TiRh2Si (I4/mmm)

The starting structure is a calculated one from the Open Quantum Materials Database.

How was it computed?
Our DFT code relaxed the cell in r2SCAN, with our DFT code's soft PAW datasets, plane waves to 500 eV, Gaussian smearing of 0.1 eV. That geometry also served for the hybrid HSE06 (our DFT code) and the hybrid HSE12s+SOC (our DFT code). A copy was also relaxed with PBEsol (our DFT code).

Computing times, on virtual CPUs of a shared Intel Xeon server
Method | k-points | One run
r2SCAN (our DFT code) | 12×12×12 | 60 s on 1 CPU
r2SCAN (VASP) | 12×12×12 | not given
PBEsol (our DFT code) | 12×12×12 | 42 s on 1 CPU
r2SCAN+SOC (our DFT code) | 12×12×12 | 5.1 min on 1 CPU
TM (VASP) | 12×12×12 | not given
HSE06 (our DFT code) | 11×11×11 | 2 min on 8 CPUs
HSE12s+SOC (our DFT code) | 11×11×11 | 5.1 min on 16 CPUs
One run is the wall time to compute the 4-atom cell from scratch, at fixed geometry with those k-points, plus any analysis of its bands, orbitals and charges, which differs between methods.

The Fermi velocity is from interpolated bands, which at times puts it 10 to 20% too low. HSE06 tends to make a metal's bands too wide and its moments too large, so a GGA is often nearer to measurement. HSE12s+SOC tends to make a metal's bands too wide and its moments too large, so a GGA is often nearer to measurement. HSE12s is a refit of the screened hybrid HSE06, with more exact exchange of half the range. The density of states is a broadened average over interpolated bands, and can be 20% or more from the value at the Fermi level itself.

Where are the atoms?
The crystal is tetragonal, I4/mmm (No. 139), with a = 3.933 Å, c = 7.029 Å. Its sites are Si 2b (0, 0, 1/2); Ti 2a (0, 0, 0); Rh 4d (0, 1/2, 1/4).

What does the calculation predict?
Formation energy (eV/atom): r2SCAN gives −0.952, PBEsol gives −0.942
Volume per atom (Å³): r2SCAN gives 13.59, PBEsol gives 13.41
Bulk modulus (GPa): PBEsol gives 240
Density of states at E_F (states/eV per atom): r2SCAN gives 0.39, HSE06 gives 0.10, PBEsol gives 0.48, HSE12s+SOC gives 0.10
Shear modulus (GPa): PBEsol gives 63
Highest phonon at Γ (cm⁻¹): PBEsol gives 327
Mean Fermi velocity (10⁵ m/s): r2SCAN gives 2.9, PBEsol gives 2.8

It has no band gap in r2SCAN, and the states at the Fermi level are mainly Rh d and Ti d. It has none in HSE06 or HSE12s+SOC either.

What is known of its stability?
At 0 K, PBEsol finds no imaginary vibration at the zone centre, though the machine-learned potential MACE-MPA-0 finds it unstable, with imaginary vibration in a supercell of 32 atoms (down to 65i cm⁻¹).